Ba2PbAs2 (Cmc21)

Ba2PbAs2 was derived from Ba2CdAs2 (Cmc21) by replacing Cd by Pb.

Method
Our DFT code relaxed the cell in PBEsol, with our DFT code's soft PAW datasets, plane waves to 420 eV, Gaussian smearing of 0.1 eV. That geometry also served for the hybrid HSE06@PBE (GPAW). A copy was also relaxed with the machine-learned potential MACE-MPA-0.

Computing times, on virtual CPUs of a shared Intel Xeon (Granite Rapids) server
Method | k-points | One run
PBEsol (our DFT code) | 7×7×4 | 1.9 min on 2 CPUs
r2SCAN (our DFT code) | 7×7×4 | 9.2 min on 1 CPU
HSE06@PBE (GPAW) | 4×4×2 | not given
MACE-MPA-0 | n/a | under 1 s on 1 CPU
One run is the wall time to compute the 10-atom cell from scratch, at fixed geometry with those k-points, plus any analysis of its bands, orbitals and charges, which differs between methods.

The cell's proportions changed by 35% as it relaxed. The HSE06@PBE k-mesh misses a band edge, which was reached by a step of 0.20 eV along the PBEsol bands. Spin-orbit coupling is left out of the properties listed below, though the crystal holds Pb.

Properties
Band gap (eV): PBEsol gives 0.21, HSE06@PBE gives 0.45
Formation energy (eV/atom): PBEsol gives −0.861, MACE-MPA-0 gives −0.827
Volume per atom (Å³): PBEsol gives 32.77, MACE-MPA-0 gives 35.13
Bulk modulus (GPa): MACE-MPA-0 gives 31

Stability
At 0 K, MACE-MPA-0 finds no imaginary vibration in a supercell of 20 atoms.

Structure
The crystal is orthorhombic (Cmc21). Its primitive cell in fractional coordinates:
a, b, c = 10.555, 10.555, 7.156 Å; α, β, γ = 90°, 90°, 155.73°
As 0.0793 0.9207 0.4338
As 0.9207 0.0793 0.9338
As 0.3134 0.6866 0.4679
As 0.6866 0.3134 0.9679
Pb 0.1068 0.8932 0.0562
Pb 0.8932 0.1068 0.5562
Ba 0.3026 0.6974 0.9357
Ba 0.6974 0.3026 0.4357
Ba 0.4674 0.5326 0.2404
Ba 0.5326 0.4674 0.7404